Computed properties of CuGaSeTe (Cc)

The starting structure is that of CuGaSe2 (I-42d), with half of the Se replaced by Te in one ordered arrangement.

How was it computed?
We optimised the atoms and lattice with plane-wave PBE in GPAW, keeping the symmetry. For comparison we relaxed it with the machine-learned potential MACE-MPA-0.

Computing times, on virtual CPUs of a shared server
Method | k-points | One run
PBE (GPAW) | 5×5×5 | 2.6 min on 2 CPUs
MACE-MPA-0 | n/a | under 1 s on 1 CPU
One run is the wall time to compute the 8-atom cell from scratch, at fixed geometry with those k-points, plus any analysis of its bands, orbitals and charges, which differs between methods.

Spin-orbit coupling is left out of the properties listed below, though the crystal holds Te.

Where are the atoms?
The crystal is monoclinic (Cc). Its primitive cell in fractional coordinates:
a, b, c = 5.89, 5.89, 7.157 Å; α, β, γ = 113.93°, 113.93°, 90°
Cu 0.9767 0.2507 0.5003
Cu 0.2507 0.9767 0.0003
Ga 0.5205 0.7516 0.4998
Ga 0.7516 0.5205 0.9998
Se 0.8831 0.6266 0.7493
Se 0.6266 0.8831 0.2493
Te 0.1267 0.3641 0.2506
Te 0.3641 0.1267 0.7506

What does the calculation predict?
Band gap (eV): PBE gives 0.10
Formation energy (eV/atom): PBE gives −0.381, MACE-MPA-0 gives −0.395
Volume per atom (Å³): PBE gives 25.42, MACE-MPA-0 gives 25.42
Bulk modulus (GPa): PBE gives 54, MACE-MPA-0 gives 51
Shear modulus (GPa): PBE gives 26, MACE-MPA-0 gives 23
Highest TO phonon at Γ (cm⁻¹): PBE gives 224, MACE-MPA-0 gives 211

The PBE gap is so narrow that the bands may be crossed or inverted.

What has been measured?
The measured band gap is 1.4 eV (Soepardjo, 2004; on samples of about this composition whose sites are disordered; on deposited layers), while PBE gives 0.10 eV.

What is known of its stability?
At 0 K, PBE finds no imaginary vibration at the zone centre.